Relaxed structures: HfRhNi2

In HfRhNi2, one Rh atom in 8 was replaced by Co, Pd or Ir. All runs used one cell of 32 atoms, in which the atoms and the lattice relaxed.

HfRhNi2 (P4/mmm), spin-polarized, relaxed in r2SCAN:
{"group": "P4/mmm", "cell": {"a": 3.75, "c": 3.84}, "sites": [["Hf", "1a", 0, 0, 0], ["Ni", "2e", 0, 0.5, 0.5], ["Rh", "1c", 0.5, 0.5, 0]]}

HfRhNi2 (P4/mmm), spin-polarized, relaxed in PBEsol:
{"group": "P4/mmm", "cell": {"a": 3.754, "c": 3.767}, "sites": [["Hf", "1a", 0, 0, 0], ["Ni", "2e", 0, 0.5, 0.5], ["Rh", "1c", 0.5, 0.5, 0]]}

Co substituting for Rh in HfRhNi2 (P4/mmm), 1 in 8, spin-polarized, relaxed in r2SCAN:
{"group": "I4/mmm", "cell": {"a": 10.59, "c": 7.647}, "sites": [["Co", "2a", 0, 0, 0], ["Hf", "8i", 0, 0.2495, 0], ["Hf", "8j", 0, 0.2498, 0.5], ["Ni", "16k", 0.1254, 0.3746, 0.25], ["Ni", "16m", 0.1235, 0.1235, 0.2461], ["Rh", "2b", 0, 0, 0.5], ["Rh", "4c", 0, 0.5, 0], ["Rh", "8h", 0.2498, 0.2498, 0.5]]}

Co substituting for Rh in HfRhNi2 (P4/mmm), 1 in 8, spin-polarized, relaxed in PBEsol:
{"group": "I4/mmm", "cell": {"a": 10.575, "c": 7.537}, "sites": [["Co", "2a", 0, 0, 0], ["Hf", "8i", 0, 0.2477, 0], ["Hf", "8j", 0, 0.2499, 0.5], ["Ni", "16k", 0.1253, 0.3747, 0.25], ["Ni", "16m", 0.1232, 0.1232, 0.2467], ["Rh", "2b", 0, 0, 0.5], ["Rh", "4c", 0, 0.5, 0], ["Rh", "8h", 0.2496, 0.2496, 0.5]]}

Pd substituting for Rh in HfRhNi2 (P4/mmm), 1 in 8, spin-polarized, relaxed in r2SCAN:
{"group": "I4/mmm", "cell": {"a": 10.637, "c": 7.646}, "sites": [["Hf", "8i", 0, 0.253, 0], ["Hf", "8j", 0, 0.25, 0.5], ["Ni", "16k", 0.125, 0.375, 0.25], ["Ni", "16m", 0.1253, 0.1253, 0.25], ["Pd", "2a", 0, 0, 0], ["Rh", "2b", 0, 0, 0.5], ["Rh", "4c", 0, 0.5, 0], ["Rh", "8h", 0.2497, 0.2497, 0]]}

Pd substituting for Rh in HfRhNi2 (P4/mmm), 1 in 8, spin-polarized, relaxed in PBEsol:
{"group": "I4/mmm", "cell": {"a": 10.634, "c": 7.527}, "sites": [["Hf", "8i", 0, 0.2527, 0], ["Hf", "8j", 0, 0.2499, 0.5], ["Ni", "16k", 0.1251, 0.3749, 0.25], ["Ni", "16m", 0.1252, 0.1252, 0.2498], ["Pd", "2a", 0, 0, 0], ["Rh", "2b", 0, 0, 0.5], ["Rh", "4c", 0, 0.5, 0], ["Rh", "8h", 0.2498, 0.2498, 0]]}

Ir substituting for Rh in HfRhNi2 (P4/mmm), 1 in 8, spin-polarized, relaxed in r2SCAN:
{"group": "I4/mmm", "cell": {"a": 10.616, "c": 7.676}, "sites": [["Hf", "8i", 0, 0.2509, 0], ["Hf", "8j", 0, 0.2498, 0.5], ["Ir", "2a", 0, 0, 0], ["Ni", "16k", 0.1251, 0.3749, 0.25], ["Ni", "16m", 0.1248, 0.1248, 0.2492], ["Rh", "2b", 0, 0, 0.5], ["Rh", "4c", 0, 0.5, 0], ["Rh", "8h", 0.2494, 0.2494, 0.5]]}

Ir substituting for Rh in HfRhNi2 (P4/mmm), 1 in 8, spin-polarized, relaxed in PBEsol:
{"group": "I4/mmm", "cell": {"a": 10.629, "c": 7.529}, "sites": [["Hf", "8i", 0, 0.251, 0], ["Hf", "8j", 0, 0.2498, 0.5], ["Ir", "2a", 0, 0, 0], ["Ni", "16k", 0.125, 0.375, 0.25], ["Ni", "16m", 0.1249, 0.1249, 0.249], ["Rh", "2b", 0, 0, 0.5], ["Rh", "4c", 0, 0.5, 0], ["Rh", "8h", 0.2494, 0.2494, 0.5]]}
